Relaxed structures: SnO2

In SnO2, a fraction x of the Sn atoms was replaced by Ge. Every composition used one cell of 12 atoms with 4 of these sites, and the atoms and the lattice relaxed.

SnO2 (Pbcn), relaxed in rev-vdW-DF2 (CP2K):
{"group": "Pbcn", "cell": {"a": 4.803, "b": 5.844, "c": 5.331}, "sites": [["O", "8d", 0.2316, 0.103, 0.4239], ["Sn", "4c", 0, 0.1703, 0.75]]}

Sn3GeO8 (P2), relaxed in rev-vdW-DF2 (CP2K):
{"group": "P2", "cell": {"a": 4.701, "b": 5.743, "c": 5.215, "beta": 91.3}, "sites": [["Ge", "1c", 0.5, 0.3358, 0], ["O", "2e", 0.2244, 0.8952, 0.3337], ["O", "2e", 0.2504, 0.1168, 0.8369], ["O", "2e", 0.2732, 0.5931, 0.8315], ["O", "2e", 0.2757, 0.3917, 0.3051], ["Sn", "1a", 0, 0.83, 0], ["Sn", "1b", 0, 0.1786, 0.5], ["Sn", "1d", 0.5, 0.662, 0.5]]}

SnGeO4 (Pnc2), relaxed in rev-vdW-DF2 (CP2K):
{"group": "Pnc2", "cell": {"a": 5.076, "b": 4.616, "c": 5.653}, "sites": [["Ge", "2a", 0, 0, 0.1685], ["O", "4c", 0.1605, 0.2452, 0.8924], ["O", "4c", 0.3106, 0.7138, 0.61], ["Sn", "2b", 0.5, 0, 0.8268]]}

SnGe3O8 (P2), relaxed in rev-vdW-DF2 (CP2K):
{"group": "P2", "cell": {"a": 4.488, "b": 5.53, "c": 4.977, "beta": 91.35}, "sites": [["Ge", "1b", 0, 0.1701, 0.5], ["Ge", "1c", 0.5, 0.3383, 0], ["Ge", "1d", 0.5, 0.6549, 0.5], ["O", "2e", 0.2377, 0.1212, 0.8234], ["O", "2e", 0.239, 0.892, 0.3491], ["O", "2e", 0.2599, 0.3906, 0.3223], ["O", "2e", 0.2884, 0.5993, 0.817], ["Sn", "1a", 0, 0.8303, 0]]}
